Relaxed structures: Na5InS4

One point defect at a time was put into Na5InS4: Na vacancy (site 3 of 4); S vacancy (site 2 of 3); S interstitial. The perfect cell has 40 atoms. Its lattice was held, and the atoms relaxed.

Na5InS4 (P21/m), relaxed in r2SCAN:
{"group": "P2_1/m", "cell": {"a": 6.769, "b": 8.767, "c": 7.822, "beta": 91.1}, "sites": [["In", "2e", 0.361, 0.25, 0.8235], ["Na", "2a", 0, 0, 0], ["Na", "2e", 0.026, 0.75, 0.4727], ["Na", "2e", 0.3308, 0.75, 0.8393], ["Na", "4f", 0.3436, 0.0203, 0.335], ["S", "2e", 0.2404, 0.25, 0.1202], ["S", "2e", 0.2713, 0.75, 0.1787], ["S", "4f", 0.2331, 0.0187, 0.6715]]}

Na5InS4 (P21/m), relaxed in r2SCAN+rVV10:
{"group": "P2_1/m", "cell": {"a": 6.679, "b": 8.752, "c": 7.776, "beta": 90.88}, "sites": [["In", "2e", 0.3597, 0.25, 0.8245], ["Na", "2a", 0, 0, 0], ["Na", "2e", 0.0251, 0.75, 0.4785], ["Na", "2e", 0.3297, 0.75, 0.8386], ["Na", "4f", 0.342, 0.0193, 0.3353], ["S", "2e", 0.2375, 0.25, 0.1232], ["S", "2e", 0.2684, 0.75, 0.1786], ["S", "4f", 0.2309, 0.0184, 0.6722]]}

A neutral Na vacancy (site 3 of 4) in Na5InS4 (P21/m), 40-atom cell, spin-polarized, relaxed in r2SCAN:
39
Lattice="-6.6236 0 -7.8166 6.9139 0 -7.8248 6.7688 -8.7667 -0.0041" pbc="T T T"
Na 4.902 -6.653 -14.448
S 2.186 -2.192 -14.191
S 5.483 -4.219 -13.125
Na 2.682 -4.564 -12.994
S -1.433 -0.184 -12.953
Na 0.381 -2.192 -11.812
Na 6.724 -6.848 -11.521
S 8.63 -8.653 -10.392
S 1.861 -4.497 -10.388
Na 4.813 -4.276 -10.402
Na -2.495 -0.406 -10.351
S 5.013 -6.753 -9.289
In 2.54 -6.59 -9.246
In 9.308 -6.561 -9.25
Na 2.438 -2.192 -9.037
S -1.231 -2.192 -8.784
S 5.283 -2.192 -8.694
Na 6.915 -8.719 -7.894
Na 0.146 -4.431 -7.89
Na 7.269 -4.054 -7.871
Na -6.268 -0.329 -7.863
S 1.716 -6.646 -6.913
S 8.485 -6.504 -6.917
Na 4.757 -6.497 -6.627
In -2.256 -2.192 -6.546
S 1.939 -2.192 -6.383
In 4.426 -2.192 -6.375
S -1.431 -0.164 -5.3
Na 2.537 -8.586 -5.173
Na 9.074 -8.528 -5.237
Na 2.305 -4.622 -5.233
S 5.191 -4.199 -5.136
Na 0.329 -2.192 -4.004
Na 6.579 -6.302 -3.7
S 8.161 -8.503 -2.657
S 1.392 -4.647 -2.653
Na -2.101 -0.107 -2.577
Na 4.129 -3.977 -2.534
S 4.867 -6.397 -1.468

A neutral Na vacancy (site 3 of 4) in Na5InS4 (P21/m), 40-atom cell, spin-polarized, relaxed in PBEsol:
39
Lattice="-6.5715 0 -7.8052 6.8638 0 -7.817 6.7176 -8.7527 -0.0059" pbc="T T T"
Na 4.886 -6.651 -14.436
S 2.172 -2.188 -14.166
S 5.469 -4.212 -13.107
Na 2.675 -4.56 -12.979
S -1.423 -0.189 -12.925
Na 0.382 -2.188 -11.811
Na 6.674 -6.845 -11.507
S 8.565 -8.642 -10.385
S 1.847 -4.487 -10.379
Na 4.8 -4.274 -10.384
Na -2.487 -0.413 -10.327
S 4.984 -6.748 -9.278
In 2.517 -6.579 -9.24
In 9.235 -6.55 -9.246
Na 2.414 -2.188 -9.023
S -1.204 -2.188 -8.766
S 5.252 -2.188 -8.674
Na 6.862 -8.7 -7.891
Na 0.144 -4.429 -7.886
Na 7.232 -4.039 -7.868
Na -6.203 -0.337 -7.856
S 1.69 -6.642 -6.914
S 8.407 -6.487 -6.92
Na 4.74 -6.478 -6.625
In -2.223 -2.188 -6.529
S 1.908 -2.188 -6.378
In 4.389 -2.188 -6.363
S -1.395 -0.165 -5.29
Na 2.529 -8.569 -5.168
Na 8.984 -8.509 -5.237
Na 2.266 -4.62 -5.231
S 5.148 -4.188 -5.119
Na 0.328 -2.188 -4.003
Na 6.528 -6.284 -3.696
S 8.073 -8.478 -2.664
S 1.355 -4.651 -2.658
Na -2.064 -0.103 -2.567
Na 4.084 -3.963 -2.522
S 4.838 -6.381 -1.467

A neutral Na vacancy (site 3 of 4) in Na5InS4 (P21/m), 40-atom cell, spin-polarized, relaxed in r2SCAN+rVV10:
39
Lattice="-6.5499 0 -7.7834 6.8076 0 -7.7667 6.6787 -8.7519 0.0084" pbc="T T T"
Na 4.813 -6.639 -14.351
S 2.125 -2.188 -14.113
S 5.408 -4.216 -13.043
Na 2.623 -4.546 -12.914
S -1.424 -0.184 -12.896
Na 0.35 -2.188 -11.721
Na 6.626 -6.823 -11.484
S 8.494 -8.63 -10.316
S 1.815 -4.498 -10.324
Na 4.746 -4.283 -10.332
Na -2.475 -0.408 -10.301
S 4.954 -6.751 -9.226
In 2.484 -6.588 -9.18
In 9.163 -6.54 -9.172
Na 2.364 -2.188 -8.989
S -1.193 -2.188 -8.763
S 5.197 -2.188 -8.661
Na 0.132 -4.434 -7.851
Na 6.81 -8.694 -7.843
Na 7.126 -4.059 -7.783
Na -6.231 -0.317 -7.8
S 1.666 -6.639 -6.846
S 8.345 -6.489 -6.838
Na 4.684 -6.489 -6.576
In -2.215 -2.188 -6.525
S 1.868 -2.188 -6.341
In 4.349 -2.188 -6.343
S -1.399 -0.16 -5.276
Na 8.922 -8.523 -5.186
Na 2.244 -4.605 -5.194
Na 2.495 -8.582 -5.139
S 5.126 -4.192 -5.112
Na 0.311 -2.188 -3.921
Na 6.497 -6.305 -3.709
S 8.03 -8.503 -2.612
S 1.352 -4.625 -2.62
Na -2.062 -0.093 -2.566
Na 4.075 -3.968 -2.517
S 4.825 -6.377 -1.451

A neutral S vacancy (site 2 of 3) in Na5InS4 (P21/m), 40-atom cell, relaxed in r2SCAN:
39
Lattice="-6.6236 0 -7.8166 6.9139 0 -7.8248 6.7688 -8.7667 -0.0041" pbc="T T T"
Na 7.057 -8.7 -15.474
Na 4.779 -6.579 -14.343
S 2.087 -2.192 -14.298
S 5.451 -4.21 -13.195
Na 2.712 -4.467 -13.026
S -1.393 -0.19 -12.957
Na 0.49 -2.192 -12.056
Na 6.81 -6.668 -11.554
Na 4.815 -4.247 -10.49
S 8.577 -8.638 -10.366
S 1.808 -4.512 -10.362
Na -2.25 -0.291 -10.278
In 2.617 -6.558 -9.177
S 5.109 -6.638 -9.197
In 9.386 -6.592 -9.181
Na 2.588 -2.192 -9.135
S 5.398 -2.192 -8.729
Na 6.986 -8.69 -7.711
Na 0.218 -4.46 -7.707
Na 6.912 -4.45 -7.654
In -2.265 -2.192 -7.03
S 1.801 -6.594 -6.833
S 8.57 -6.556 -6.837
Na 4.634 -6.571 -6.522
S 1.983 -2.192 -6.514
In 4.471 -2.192 -6.416
S -1.463 -0.174 -5.371
Na 2.567 -8.683 -5.205
Na 9.16 -8.602 -5.164
Na 2.392 -4.548 -5.16
S 5.231 -4.193 -5.14
Na 0.121 -2.192 -4.451
Na 6.665 -6.482 -3.733
Na -2.099 -0.137 -2.665
S 8.342 -8.558 -2.556
S 1.573 -4.592 -2.552
Na 4.374 -4.093 -2.462
S 4.964 -6.512 -1.377
Na 1.457 -2.192 -1.283

A neutral S vacancy (site 2 of 3) in Na5InS4 (P21/m), 40-atom cell, relaxed in PBEsol:
39
Lattice="-6.5715 0 -7.8052 6.8638 0 -7.817 6.7176 -8.7527 -0.0059" pbc="T T T"
Na 7.008 -8.694 -15.459
Na 4.756 -6.567 -14.332
S 2.072 -2.188 -14.277
S 5.425 -4.2 -13.179
Na 2.688 -4.465 -13.008
S -1.373 -0.192 -12.941
Na 0.48 -2.188 -12.04
Na 6.76 -6.66 -11.541
Na 4.79 -4.242 -10.473
S 8.501 -8.619 -10.354
S 1.783 -4.51 -10.348
Na -2.224 -0.295 -10.266
In 2.595 -6.552 -9.168
S 5.081 -6.632 -9.19
In 9.313 -6.577 -9.174
Na 2.566 -2.188 -9.125
S 5.369 -2.188 -8.716
Na 6.938 -8.686 -7.718
Na 0.22 -4.443 -7.712
Na 6.862 -4.435 -7.648
In -2.238 -2.188 -6.991
S 1.775 -6.584 -6.83
S 8.493 -6.545 -6.836
Na 4.61 -6.562 -6.521
S 1.956 -2.188 -6.51
In 4.437 -2.188 -6.41
S -1.439 -0.177 -5.362
Na 2.542 -8.664 -5.197
Na 9.083 -8.586 -5.163
Na 2.365 -4.543 -5.157
S 5.199 -4.184 -5.136
Na 0.128 -2.188 -4.426
Na 6.614 -6.469 -3.73
Na -2.073 -0.134 -2.656
S 8.262 -8.544 -2.556
S 1.544 -4.585 -2.55
Na 4.347 -4.082 -2.461
S 4.935 -6.497 -1.379
Na 1.487 -2.188 -1.278

A neutral S vacancy (site 2 of 3) in Na5InS4 (P21/m), 40-atom cell, relaxed in r2SCAN+rVV10:
39
Lattice="-6.5499 0 -7.7834 6.8076 0 -7.7667 6.6787 -8.7519 0.0084" pbc="T T T"
Na 6.93 -8.687 -15.388
Na 4.7 -6.567 -14.247
S 2.021 -2.188 -14.207
S 5.364 -4.199 -13.11
Na 2.636 -4.458 -12.942
S -1.387 -0.187 -12.888
Na 0.463 -2.188 -11.95
Na 6.703 -6.651 -11.517
Na 4.739 -4.247 -10.422
S 8.422 -8.626 -10.284
S 1.744 -4.501 -10.292
Na -2.215 -0.298 -10.213
S 5.041 -6.625 -9.137
In 9.234 -6.579 -9.105
In 2.555 -6.549 -9.113
Na 2.536 -2.188 -9.086
S 5.322 -2.188 -8.692
Na 6.884 -8.692 -7.666
Na 0.205 -4.435 -7.675
Na 6.801 -4.441 -7.613
In -2.236 -2.188 -6.995
S 1.742 -6.582 -6.769
S 8.421 -6.545 -6.761
Na 4.571 -6.561 -6.472
S 1.924 -2.188 -6.477
In 4.407 -2.188 -6.378
S -1.444 -0.177 -5.343
Na 2.507 -8.669 -5.166
Na 9.017 -8.596 -5.117
Na 2.338 -4.532 -5.125
S 5.163 -4.189 -5.104
Na 0.114 -2.188 -4.368
Na 6.574 -6.477 -3.742
Na -2.069 -0.129 -2.655
S 8.21 -8.549 -2.521
S 1.532 -4.579 -2.529
Na 4.335 -4.078 -2.43
S 4.913 -6.503 -1.362
Na 1.459 -2.188 -1.271

A neutral S interstitial in Na5InS4 (P21/m), 40-atom cell, relaxed in r2SCAN:
41
Lattice="-6.6236 0 -7.8166 6.9139 0 -7.8248 6.7688 -8.7667 -0.0041" pbc="T T T"
Na 4.714 -6.643 -14.379
S 2.107 -2.197 -14.283
Na 2.484 -4.58 -13.052
S 5.338 -4.269 -13.097
S -1.337 -0.172 -13.059
Na 0.407 -2.203 -12.07
Na 6.766 -6.386 -11.466
Na 4.438 -4.105 -10.483
Na 4.451 -0.264 -10.505
S 8.353 -8.562 -10.449
S 1.585 -4.579 -10.448
Na -2.019 -0.09 -10.4
S 6.192 -2.23 -9.388
In 9.375 -6.648 -9.227
In 2.592 -6.502 -9.224
S 5.082 -6.425 -9.191
Na 1.56 -2.19 -9.025
S -1.394 -2.191 -8.743
S 4.261 -2.149 -8.592
Na 6.933 -4.446 -7.885
Na -0.021 -4.558 -7.752
Na 6.754 -8.587 -7.75
S 1.712 -6.562 -6.905
S 8.504 -6.594 -6.904
Na 4.535 -6.516 -6.557
In -2.337 -2.194 -6.44
S 1.764 -2.188 -6.277
In 4.223 -2.194 -6.128
S 5.278 -4.224 -5.257
S -1.584 -0.111 -5.28
Na 2.313 -8.577 -5.235
Na 9.14 -8.551 -5.191
Na 2.347 -4.598 -5.191
Na 0.113 -2.178 -4.142
Na 6.626 -6.749 -3.671
S 8.542 -8.558 -2.585
S 1.783 -4.588 -2.576
Na 4.604 -4.289 -2.591
S 4.95 -6.721 -1.38
Na 2.292 -2.189 -1.305
Na 6.778 -8.733 -0.088

A neutral S interstitial in Na5InS4 (P21/m), 40-atom cell, relaxed in PBEsol:
41
Lattice="-6.5715 0 -7.8052 6.8638 0 -7.817 6.7176 -8.7527 -0.0059" pbc="T T T"
Na 4.855 -6.666 -14.379
S 2.08 -2.243 -14.222
Na 8.96 -8.592 -13.058
S 5.371 -4.246 -13.075
Na 2.582 -4.605 -13.02
S -1.274 -0.222 -12.979
Na 0.377 -2.309 -12.017
Na 6.677 -6.32 -11.343
Na 4.355 -0.102 -10.619
S 8.276 -8.493 -10.39
S 1.588 -4.529 -10.433
Na 4.37 -4.105 -10.44
Na -2.032 -0.102 -10.352
S 6.326 -2.682 -9.392
In 9.328 -6.577 -9.194
In 2.493 -6.508 -9.208
S 4.972 -6.451 -9.135
Na 1.744 -2.149 -9.016
S -1.383 -2.174 -8.723
S 4.533 -1.833 -8.652
Na -0.04 -4.484 -7.811
Na 6.736 -8.588 -7.719
Na 6.85 -4.605 -7.659
S 1.556 -6.569 -6.918
S 8.525 -6.618 -6.856
Na 4.343 -6.565 -6.534
In -2.32 -2.199 -6.422
S 1.781 -2.138 -6.31
In 4.232 -2.188 -6.209
S 5.177 -4.258 -5.306
S -1.581 -0.103 -5.299
Na 2.203 -4.564 -5.216
Na 9.162 -8.543 -5.146
Na 0.139 -2.071 -4.124
Na 6.58 -6.661 -3.76
S 8.372 -8.541 -2.589
S 1.747 -4.541 -2.568
Na 4.52 -4.219 -2.632
S 4.942 -6.628 -1.436
Na 2.247 -2.174 -1.262
Na -0.068 -0.077 -0.203

A neutral S interstitial in Na5InS4 (P21/m), 40-atom cell, relaxed in r2SCAN+rVV10:
41
Lattice="-6.5499 0 -7.7834 6.8076 0 -7.7667 6.6787 -8.7519 0.0084" pbc="T T T"
Na 4.624 -6.623 -14.283
S 2.022 -2.189 -14.202
Na 2.397 -4.561 -12.968
S 5.244 -4.262 -13.016
S -1.321 -0.159 -12.995
Na 0.38 -2.19 -11.952
Na 6.661 -6.378 -11.438
S 8.199 -8.556 -10.363
S 1.521 -4.57 -10.373
Na 4.364 -4.102 -10.421
Na 4.369 -0.272 -10.425
Na -1.985 -0.075 -10.346
S 6.104 -2.203 -9.334
In 2.537 -6.491 -9.159
In 9.221 -6.637 -9.15
S 5.021 -6.405 -9.133
Na 1.512 -2.187 -8.971
S -1.389 -2.188 -8.715
S 4.181 -2.179 -8.527
Na 6.821 -4.415 -7.829
Na 6.652 -8.582 -7.698
Na -0.029 -4.544 -7.71
S 1.663 -6.552 -6.839
S 8.349 -6.577 -6.829
Na 4.483 -6.505 -6.507
In -2.321 -2.188 -6.411
S 1.716 -2.185 -6.243
In 4.171 -2.188 -6.072
S -1.568 -0.112 -5.251
Na 2.26 -8.568 -5.194
Na 2.316 -4.585 -5.16
S 5.225 -4.22 -5.214
Na 9.004 -8.54 -5.15
Na 0.106 -2.18 -4.115
Na 6.533 -6.745 -3.671
S 8.423 -8.546 -2.554
S 1.749 -4.581 -2.561
Na 4.564 -4.301 -2.564
S 4.896 -6.723 -1.361
Na 2.268 -2.188 -1.308
Na 6.689 -8.722 -0.061
